Relaxed structures: SbVO4

Films of SbVO4 with (001) faces were cut to different thicknesses. Each has the bulk's composition, and bare surfaces. Indices refer to the conventional cell of the ordered crystal (P21/c). The in-plane lattice was held at the bulk's, and all atoms relaxed.

SbVO4 (P21/c), spin-polarized, not the ground state, relaxed in r2SCAN:
{"group": "P2_1/c", "cell": {"a": 5.547, "b": 4.618, "c": 5.572, "beta": 112.16}, "sites": [["O", "4e", 0.1576, 0.6939, 0.8535], ["O", "4e", 0.3493, 0.2, 0.1586], ["Sb", "2d", 0.5, 0, 0.5], ["V", "2a", 0, 0, 0]]}

The (001) surface of SbVO4 (P21/c), 5.2 Å film, spin-polarized, not the ground state, relaxed in PBEsol:
12
Lattice="5.5402 0 0 0 4.6227 0 0 0 17.1892" pbc="T T F"
O 4.471 3.327 6.613
O 1.975 4.068 6.664
Sb 0.581 2.276 7.155
V 3.384 4.339 7.51
O 2.543 1.398 8.101
O 5.016 0.773 8.17
O 0.786 3.084 9.019
O 3.258 3.709 9.088
V 2.417 2.027 9.68
Sb 5.22 4.587 10.034
O 3.827 1.756 10.526
O 1.33 1.016 10.577

The (001) surface of SbVO4 (P21/c), 5.2 Å film, spin-polarized, not the ground state, relaxed in r2SCAN:
12
Lattice="5.5473 0 0 0 4.6176 0 0 0 17.1892" pbc="T T F"
O 4.484 3.344 6.642
O 1.984 4.047 6.664
Sb 0.55 2.24 7.152
V 3.367 4.338 7.518
O 2.559 1.416 8.075
O 5.035 0.776 8.207
O 0.774 3.085 8.983
O 3.25 3.725 9.114
V 2.442 2.029 9.671
Sb 5.259 4.548 10.037
O 1.325 1.036 10.547
O 3.825 1.738 10.525

The (001) surface of SbVO4 (P21/c), 7.7 Å film, spin-polarized, not the ground state, relaxed in PBEsol:
18
Lattice="5.5402 0 0 0 4.6227 0 0 0 19.7718" pbc="T T F"
O 4.534 3.642 6.651
O 1.927 4.081 6.671
Sb 0.663 2.325 7.145
V 3.32 4.487 7.5
O 4.967 0.997 8.211
O 2.429 1.491 8.171
O 0.791 3.197 9.042
O 3.468 3.729 9.163
Sb 5.143 0 9.886
V 2.373 2.311 9.886
O 1.278 0.894 10.609
O 3.955 1.426 10.73
O 2.316 3.132 11.601
O 5.319 3.626 11.56
V 1.425 0.136 12.272
Sb 4.082 2.298 12.627
O 2.819 0.542 13.101
O 0.211 0.981 13.121

The (001) surface of SbVO4 (P21/c), 10.3 Å film, spin-polarized, not the ground state, relaxed in PBEsol:
24
Lattice="5.5402 0 0 0 4.6227 0 0 0 22.3545" pbc="T T F"
O 4.53 3.545 6.653
O 1.921 3.991 6.707
Sb 0.661 2.262 7.099
V 3.337 4.397 7.529
O 4.952 0.938 8.19
O 2.388 1.406 8.186
O 0.782 3.121 9.052
O 3.511 3.659 9.19
V 2.333 2.207 9.857
Sb 5.217 4.597 9.874
O 1.276 0.86 10.696
O 3.952 1.376 10.691
O 2.414 3.171 11.659
O 5.278 3.687 11.663
Sb 4.013 2.286 12.48
V 1.357 4.518 12.497
O 0.179 1.348 13.164
O 2.908 0.809 13.303
O 4.278 3.249 14.165
O 1.302 3.718 14.168
V 0.353 2.086 14.826
Sb 3.029 4.574 15.256
O 1.769 1.68 15.648
O 4.7 1.234 15.702
